Computed properties of KTlCu2BrCl3 (P1)

KTlCu2BrCl3 was built from KTlCu2Cl4 (I222) by replacing 25% of the Cl by Br in an ordered pattern.

Method
We optimised the atoms and lattice with plane-wave r2SCAN. For comparison we relaxed it with the hybrid HSE06 and PBEsol.

Computing times, on virtual CPUs of a shared AMD EPYC server
Method | k-points | One run
r2SCAN | 5×5×5 | 2.5 min on 1 CPU
PBEsol | 5×5×5 | 86 s on 1 CPU
HSE06 | 3×3×3 | 2.5 min on 1 CPU
One run is the wall time to compute the 8-atom cell from scratch, at fixed geometry with those k-points, plus any analysis of its bands, orbitals and charges, which differs between methods. Semilocal runs correct the energies, forces and stresses of HSE06 for a coarse k-mesh, and a single run's time leaves them out.

Spin-orbit coupling is left out of the properties listed below, though the crystal holds Tl. The formation energy's elemental references include the Br2 molecule. The HSE06 k-mesh is coarse, which can put its gap about 0.05 eV off.

Structure
Triclinic, P1 (No. 1), with a = 6.543 Å, b = 6.632 Å, c = 6.634 Å, α = 108.2°, β = 109.9°, γ = 109.9°
Br (0.903, 0.922, 0.415)
Cl (0.093, 0.510, 0.018), (0.512, 0.489, 0.597), (0.499, 0.092, 0.985)
K (0.997, 0.003, 0.988)
Cu (0.509, 0.330, 0.830), (0.487, 0.663, 0.163)
Tl (0.999, 0.491, 0.504)

Stability
At 0 K, r2SCAN finds no imaginary vibration at the zone centre.

Properties
Property | Method and value
Band gap (eV) | r2SCAN gives 2.78, HSE06 gives 4.01, PBEsol gives 2.50
Formation energy (eV/atom) | r2SCAN gives −1.102, HSE06 gives −1.087, PBEsol gives −0.923
Volume per atom (Å³) | r2SCAN gives 27.82, HSE06 gives 30.49, PBEsol gives 26.86
Mean static permittivity | PBEsol gives 10.1
Bulk modulus (GPa) | HSE06 gives 8, PBEsol gives 13
Harmonic-mean electron mass (m_e) | r2SCAN gives 5.405, PBEsol gives 3.039

In r2SCAN the gap is indirect; the valence edge is mainly Cu d. The machine-learned potential MACE-MPA-0 has no result, as it relaxes the crystal to another structure.